Relaxed structures: MgCdSe2

The crystal structure of MgCdSe2 was changed from P-4m2 to Pmc21 or R3m. The composition was held, and the atoms and the lattice relaxed within each structure's symmetry.

MgCdSe2 (P-4m2), relaxed in r2SCAN (VASP):
{"group": "P-4m2", "cell": {"a": 4.279, "c": 6.007}, "sites": [["Cd", "1c", 0.5, 0.5, 0.5], ["Mg", "1a", 0, 0, 0], ["Se", "2g", 0, 0.5, 0.2379]]}

MgCdSe2 (P-4m2), relaxed in SOGGA (VASP):
{"group": "P-4m2", "cell": {"a": 4.253, "c": 5.953}, "sites": [["Cd", "1c", 0.5, 0.5, 0.5], ["Mg", "1a", 0, 0, 0], ["Se", "2g", 0, 0.5, 0.2409]]}

MgCdSe2 (P-4m2), relaxed in WC (Quantum ESPRESSO):
{"group": "P-4m2", "cell": {"a": 4.26, "c": 5.956}, "sites": [["Cd", "1c", 0.5, 0.5, 0.5], ["Mg", "1a", 0, 0, 0], ["Se", "2g", 0, 0.5, 0.2404]]}

MgCdSe2 (Pmc21), relaxed in r2SCAN (VASP):
{"group": "Pmc2_1", "cell": {"a": 4.282, "b": 7.389, "c": 6.956}, "sites": [["Cd", "2b", 0.5, 0.3313, 0.502], ["Mg", "2a", 0, 0.1667, 0.0005], ["Se", "2a", 0, 0.1586, 0.37], ["Se", "2b", 0.5, 0.3263, 0.8852]]}

MgCdSe2 (R3m), relaxed in r2SCAN (VASP):
{"group": "R3m", "cell": {"a": 4.273, "c": 20.883}, "sites": [["Cd", "3a", 0, 0, 0.498], ["Mg", "3a", 0, 0, 0.0001], ["Se", "3a", 0, 0, 0.3708], ["Se", "3a", 0, 0, 0.8771]]}

MgCdSe2 (R3m), relaxed in SOGGA (VASP):
{"group": "R3m", "cell": {"a": 4.248, "c": 20.695}, "sites": [["Cd", "3a", 0, 0, 0.5017], ["Mg", "3a", 0, 0, 0.9998], ["Se", "3a", 0, 0, 0.1238], ["Se", "3a", 0, 0, 0.6287]]}

MgCdSe2 (R3m), relaxed in WC (Quantum ESPRESSO):
{"group": "R3m", "cell": {"a": 4.253, "c": 20.718}, "sites": [["Cd", "3a", 0, 0, 0.4982], ["Mg", "3a", 0, 0, 0.0003], ["Se", "3a", 0, 0, 0.3712], ["Se", "3a", 0, 0, 0.8763]]}
